Relaxed structures: Ti3S5Te

In Ti3S5Te, a fraction x of the S atoms was replaced by Se. Every composition used one cell of 9 atoms with 5 of these sites, and the atoms and the lattice relaxed.

Ti3S5Te (P31m), relaxed in BEEF-vdW (VASP):
{"group": "P31m", "cell": {"a": 6.029, "c": 6.417}, "sites": [["S", "2b", "1/3", "2/3", 0.7878], ["S", "3c", 0, 0.6736, 0.223], ["Te", "1a", 0, 0, 0.7178], ["Ti", "3c", 0, 0.3438, 0.0126]]}

Ti3Se2S3Te (P1), relaxed in rev-vdW-DF2 (VASP):
9
Lattice="6.032 0.0014 -0.0549 -3.0149 5.227 -0.0166 -0.0546 -0.0506 6.0717" pbc="T T T"
Ti 4.951 1.776 0.016
Ti 2.021 3.449 0.027
Ti 2.077 0.001 0.062
S 4.066 -0.002 1.385
S -1.999 3.531 1.411
Se 0.995 1.742 1.572
Te 2.953 5.17 4.224
Se -0.062 3.414 4.505
S 2.935 1.681 4.672

Ti3Se2S3Te (P1), relaxed in BEEF-vdW (VASP):
9
Lattice="6.1083 0.0016 -0.0677 -3.0529 5.2945 -0.0284 -0.064 -0.0684 6.525" pbc="T T T"
Ti 5.013 1.798 0.007
Ti 2.049 3.495 0.017
Ti 2.103 0.003 0.061
S 4.124 0 1.363
S -2.021 3.587 1.388
Se 1.006 1.765 1.565
Te 2.979 5.22 4.636
Se -0.073 3.431 4.953
S 2.959 1.682 5.134

Ti3Se3S2Te (Cm), relaxed in rev-vdW-DF2 (VASP):
{"group": "Cm", "cell": {"a": 6.078, "b": 10.522, "c": 6.104, "beta": 91.02}, "sites": [["S", "4b", 0.1604, 0.1647, 0.766], ["Se", "2a", 0.1653, 0.5, 0.7387], ["Se", "4b", 0.0051, 0.3342, 0.2475], ["Te", "2a", 0.0037, 0, 0.2869], ["Ti", "2a", 0.3351, 0, 0.9826], ["Ti", "4b", 0.3325, 0.3277, 0.9823]]}

Ti3Se3S2Te (Cm), relaxed in BEEF-vdW (VASP):
{"group": "Cm", "cell": {"a": 6.159, "b": 10.661, "c": 6.549, "beta": 91.24}, "sites": [["S", "4b", 0.3406, 0.3356, 0.2157], ["Se", "2a", 0.335, 0, 0.2439], ["Se", "4b", 0.4935, 0.1655, 0.7709], ["Te", "2a", 0.4961, 0.5, 0.7308], ["Ti", "2a", 0.1653, 0.5, 0.0172], ["Ti", "4b", 0.1677, 0.1723, 0.0175]]}

Ti3Se4STe (Cm), relaxed in rev-vdW-DF2 (VASP):
{"group": "Cm", "cell": {"a": 6.118, "b": 10.604, "c": 6.123, "beta": 90.91}, "sites": [["S", "2a", 0.1745, 0.5, 0.2296], ["Se", "4b", 0.1691, 0.165, 0.2572], ["Se", "4b", 0.4953, 0.1678, 0.7524], ["Te", "2a", 0.4972, 0.5, 0.7134], ["Ti", "2a", 0.3449, 0, 0.0128], ["Ti", "4b", 0.3273, 0.3324, 0.0125]]}

Ti3Se4STe (Cm), relaxed in BEEF-vdW (VASP):
{"group": "Cm", "cell": {"a": 6.197, "b": 10.743, "c": 6.592, "beta": 91.21}, "sites": [["S", "2a", 0.3241, 0, 0.7895], ["Se", "4b", 0.0063, 0.332, 0.2286], ["Se", "4b", 0.3299, 0.3354, 0.7614], ["Te", "2a", 0.0035, 0, 0.2687], ["Ti", "2a", 0.1551, 0.5, 0.9872], ["Ti", "4b", 0.1725, 0.1674, 0.9873]]}

Ti3Se5Te (P31m), relaxed in r2SCAN+D3(BJ) (VASP):
{"group": "P31m", "cell": {"a": 6.188, "c": 6.197}, "sites": [["Se", "2b", "1/3", "2/3", 0.7588], ["Se", "3c", 0, 0.67, 0.2466], ["Te", "1a", 0, 0, 0.7193], ["Ti", "3c", 0, 0.3399, 0.0077]]}

Ti3Se5Te (P31m), relaxed in rev-vdW-DF2 (VASP):
{"group": "P31m", "cell": {"a": 6.165, "c": 6.127}, "sites": [["Se", "2b", "1/3", "2/3", 0.7517], ["Se", "3c", 0, 0.6701, 0.2534], ["Te", "1a", 0, 0, 0.7137], ["Ti", "3c", 0, 0.3404, 0.0076]]}

Ti3Se5Te (P31m), relaxed in BEEF-vdW (VASP):
{"group": "P31m", "cell": {"a": 6.243, "c": 6.618}, "sites": [["Se", "2b", "1/3", "2/3", 0.7714], ["Se", "3c", 0, 0.6707, 0.234], ["Te", "1a", 0, 0, 0.7316], ["Ti", "3c", 0, 0.3402, 0.0079]]}
